Relaxed structures: In4Se3S

Sheets with different numbers of (100) layers were taken from layered In4Se3S, stacked as in the bulk. Indices refer to the conventional cell of the ordered crystal (Cm). On the hexagonal axes of the simpler crystal in which S and Se aren't told apart, (100) is of the type {0001}. Each sheet stands free in vacuum, and its atoms and in-plane lattice relaxed.

A sheet of In4Se3S (Cm), 1 layer, relaxed in r2SCAN+D3(BJ) (VASP):
8
Lattice="3.9783 0 0 0 6.8836 0 0 0 18.3884" pbc="T T F"
Se 0 4.592 6.491
S 1.989 1.149 6.671
In 0 2.279 7.782
In 1.989 5.756 7.785
In 0 2.293 10.572
In 1.989 5.737 10.574
Se 1.989 1.148 11.869
Se 0 4.588 11.866

A sheet of In4Se3S (Cm), 2 layers, relaxed in r2SCAN+D3(BJ) (VASP):
16
Lattice="3.9813 0 0 0 6.8897 0 0 0 26.5931" pbc="T T F"
Se 0 4.595 6.405
S 1.991 1.149 6.577
In 0 2.277 7.689
In 1.991 5.763 7.694
In 0 2.29 10.479
In 1.991 5.746 10.483
Se 1.991 1.152 11.777
Se 0 4.588 11.763
Se 1.991 5.738 14.82
S 0 2.291 14.973
In 0 0.02 16.1
In 1.991 3.415 16.089
In 1.991 3.432 18.88
In 0 6.888 18.886
Se 0 2.293 20.181
Se 1.991 5.731 20.169
